Relaxed structures: BaCaNi2Si2

In BaCaNi2Si2, every Ni atom was replaced by Co or Pd. Each began in the structure of BaCaNi2Si2, and the atoms and the lattice relaxed within its symmetry.

BaCaNi2Si2 (P4mm), relaxed in r2SCAN (VASP):
{"group": "P4mm", "cell": {"a": 3.999, "c": 8.781}, "sites": [["Ba", "1a", 0, 0, 0.9961], ["Ca", "1b", 0.5, 0.5, 0.4042], ["Ni", "2c", 0, 0.5, 0.6704], ["Si", "1a", 0, 0, 0.5447], ["Si", "1b", 0.5, 0.5, 0.7941]]}

BaCaNi2Si2 (P4mm), relaxed in PBEsol (VASP):
{"group": "P4mm", "cell": {"a": 3.995, "c": 8.238}, "sites": [["Ba", "1a", 0, 0, 0.0052], ["Ca", "1b", 0.5, 0.5, 0.3971], ["Ni", "2c", 0, 0.5, 0.6702], ["Si", "1a", 0, 0, 0.5337], ["Si", "1b", 0.5, 0.5, 0.8033]]}

BaCaNi2Si2 (P4mm), relaxed in OFR2 (VASP):
{"group": "P4mm", "cell": {"a": 3.975, "c": 8.549}, "sites": [["Ba", "1a", 0, 0, 0.0012], ["Ca", "1b", 0.5, 0.5, 0.4001], ["Ni", "2c", 0, 0.5, 0.6703], ["Si", "1a", 0, 0, 0.5385], ["Si", "1b", 0.5, 0.5, 0.7995]]}

BaCaCo2Si2 (P4mm), relaxed in PBEsol (VASP):
{"group": "P4mm", "cell": {"a": 3.866, "c": 8.659}, "sites": [["Ba", "1a", 0, 0, 0.0046], ["Ca", "1b", 0.5, 0.5, 0.3972], ["Co", "2c", 0, 0.5, 0.6698], ["Si", "1a", 0, 0, 0.5371], ["Si", "1b", 0.5, 0.5, 0.8013]]}

BaCaCo2Si2 (P4mm), relaxed in OFR2 (VASP):
{"group": "P4mm", "cell": {"a": 3.87, "c": 8.79}, "sites": [["Ba", "1a", 0, 0, 0.0026], ["Ca", "1b", 0.5, 0.5, 0.3987], ["Co", "2c", 0, 0.5, 0.6698], ["Si", "1a", 0, 0, 0.5399], ["Si", "1b", 0.5, 0.5, 0.7989]]}

BaCaPd2Si2 (P4mm), relaxed in PBEsol (VASP):
{"group": "P4mm", "cell": {"a": 4.275, "c": 7.406}, "sites": [["Ba", "1a", 0, 0, 0.0256], ["Ca", "1b", 0.5, 0.5, 0.3783], ["Pd", "2c", 0, 0.5, 0.6698], ["Si", "1a", 0, 0, 0.5013], ["Si", "1b", 0.5, 0.5, 0.8351]]}

BaCaPd2Si2 (P4mm), relaxed in OFR2 (VASP):
{"group": "P4mm", "cell": {"a": 4.297, "c": 7.426}, "sites": [["Ba", "1a", 0, 0, 0.0239], ["Ca", "1b", 0.5, 0.5, 0.3818], ["Pd", "2c", 0, 0.5, 0.6695], ["Si", "1a", 0, 0, 0.5017], ["Si", "1b", 0.5, 0.5, 0.8335]]}

BaCaPd2Si2 (P4mm), held on the lattice of BaCaNi2Si2, relaxed in r2SCAN (VASP):
{"group": "P4mm", "cell": {"a": 3.999, "c": 8.779}, "sites": [["Ba", "1a", 0, 0, 0.0166], ["Ca", "1b", 0.5, 0.5, 0.3845], ["Pd", "2c", 0, 0.5, 0.6707], ["Si", "1a", 0, 0, 0.5109], ["Si", "1b", 0.5, 0.5, 0.8263]]}

BaCaPd2Si2 (P4mm), held on the lattice of BaCaNi2Si2, relaxed in PBEsol (VASP):
{"group": "P4mm", "cell": {"a": 3.995, "c": 8.23}, "sites": [["Ba", "1a", 0, 0, 0.0265], ["Ca", "1b", 0.5, 0.5, 0.376], ["Pd", "2c", 0, 0.5, 0.6708], ["Si", "1a", 0, 0, 0.4983], ["Si", "1b", 0.5, 0.5, 0.8373]]}

BaCaPd2Si2 (P4mm), held on the lattice of BaCaNi2Si2, relaxed in OFR2 (VASP):
{"group": "P4mm", "cell": {"a": 3.975, "c": 8.559}, "sites": [["Ba", "1a", 0, 0, 0.0208], ["Ca", "1b", 0.5, 0.5, 0.3808], ["Pd", "2c", 0, 0.5, 0.6708], ["Si", "1a", 0, 0, 0.5045], ["Si", "1b", 0.5, 0.5, 0.8321]]}
